Relaxed structures: BiRuO3

In BiRuO3, a fraction x of the Ru atoms was replaced by Fe. Every composition used one cell of 10 atoms with 2 of these sites, and the atoms and the lattice relaxed.

BiFeO3 (R3c), spin-polarized, not the ground state, relaxed in PBE (VASP):
{"group": "R3c", "cell": {"a": 5.56, "c": 13.829}, "sites": [["Bi", "6a", 0, 0, 0.0045], ["Fe", "6a", 0, 0, 0.2844], ["O", "18b", 0.0126, 0.4399, 0.0447]]}
